Relaxed structures: IrO2

In IrO2, every Ir atom was replaced by Nb, Hf or W. Each began in the structure of IrO2, and the atoms and the lattice relaxed within its symmetry.

HfO2 (P42/mnm), held on the lattice of IrO2, relaxed in PBEsol (Quantum ESPRESSO):
{"group": "P4_2/mnm", "cell": {"a": 4.477, "c": 3.156}, "sites": [["Hf", "2a", 0, 0, 0], ["O", "4f", 0.1931, 0.8069, 0.5]]}
